Computed properties of Ca6As2I2ClBr3 (P-4m2)

Ca6As2I2ClBr3 was modelled from Ca6As2Cl3Br3 (P-4m2; itself made from Ca3AsCl3 by substitution) by rearranging the Cl and Br atoms into a pattern of space group Pmmm, then rearranging the Cl and Br atoms into a pattern of space group P-4m2, then replacing 66.7% of the Cl by I in an ordered pattern.

How was it computed?
PBEsol: plane-wave DFT (Quantum ESPRESSO), gave the structure
SevenNet-l3i5: machine-learned potential, relaxed for itself

Computing times, on virtual CPUs of a shared server
Method | k-points | One run
PBEsol (Quantum ESPRESSO) | 4×4×2 | 3.5 min on 8 CPUs
SevenNet-l3i5 | n/a | under 1 s on 1 CPU
One run is the wall time to compute the 14-atom cell from scratch, at fixed geometry with those k-points, plus any analysis of its bands, orbitals and charges, which differs between methods.

Spin-orbit coupling is left out of the properties listed below, though the crystal holds I. The formation energy's elemental references include the Br2 molecule and the I2 molecule.

What does the calculation predict?
Property | Method and value
Band gap (eV) | PBEsol gives 1.36
Formation energy (eV/atom) | PBEsol gives −1.813, SevenNet-l3i5 gives −1.745
Volume per atom (Å³) | PBEsol gives 29.80, SevenNet-l3i5 gives 31.46

In PBEsol the gap is direct; the valence edge is mainly As p; the conduction edge is mainly Ca d.

What is known of its stability?
At 0 K, SevenNet-l3i5 finds a vibration that is very soft or unstable. Its PBEsol energy of mixing from Ca6As2Cl3Br3 and Ca6As2I3Br3 in the P-4m2 structure is +7 meV/atom.

Where are the atoms?
data_Ca6As2I2ClBr3
_symmetry_space_group_name_H-M 'P-4m2'
_symmetry_Int_Tables_number 115
_cell_length_a 5.891
_cell_length_b 5.891
_cell_length_c 12.019
_cell_angle_alpha 90
_cell_angle_beta 90
_cell_angle_gamma 90
loop_
_atom_site_label
_atom_site_fract_x
_atom_site_fract_y
_atom_site_fract_z
I1 0.5 0 0.25
Cl1 0.5 0.5 0.5
Ca1 0 0 0.2501
Ca2 0 0.5 0.4916
Ca3 0 0.5 0.0091
As1 0 0 0.5
As2 0 0 0
Br1 0 0.5 0.2503
Br2 0.5 0.5 0